Computed properties of Hf3In2Ga3 (P-6m2)

This crystal was built from Sc3In2Ga3 (P-6m2; itself made from InGa3 by substitution) by replacing Sc by Hf.

How was it computed?
Structure relaxed by LDA in the program GPAW. Also run on that structure: r2SCAN (VASP). Relaxed separately: the machine-learned potential PET-OMat-S and PW91 (VASP).

Computing times, on virtual CPUs of a shared server
Method | k-points | One run
LDA (GPAW) | 8×8×9 | 2.3 min on 2 CPUs
PW91 (VASP) | 8×8×9 | not given
r2SCAN (VASP) | 8×8×9 | not given
PET-OMat-S | n/a | under 1 s on 1 CPU
One run is the wall time to compute the 8-atom cell from scratch, at fixed geometry with those k-points, plus any analysis of its bands, orbitals and charges, which differs between methods.

The density of states is a broadened average over interpolated bands, and can be 20% or more from the value at the Fermi level itself.

Where are the atoms?
The crystal is hexagonal (P-6m2). Its primitive cell in extended XYZ format, in Å:
8
Lattice="0 5.3674 3.0989 0 -5.3674 3.0989 4.6112 0 0" pbc="T T T"
Hf 0 -0.866 4.698
Hf 0 -3.636 3.099
Hf 0 -0.866 1.5
Ga 2.306 0.793 1.374
Ga 2.306 3.781 3.099
Ga 2.306 0.793 4.824
In 0 1.789 3.099
In 2.306 -1.789 3.099

What is known of its stability?
At 0 K, PET-OMat-S finds no imaginary vibration in a supercell of 64 atoms.

What does the calculation predict?
Property | LDA | PET-OMat-S | r2SCAN | PW91
Formation energy (eV/atom) | −0.261 | −0.190 | n/a | −0.195
Volume per atom (Å³) | 19.17 | 20.78 | n/a | 20.74
Bulk modulus (GPa) | n/a | 80 | n/a | n/a
Density of states at E_F (states/eV per atom) | 0.56 | n/a | 0.49 | 0.58

It has no band gap in LDA, and the states at the Fermi level are mainly Hf d.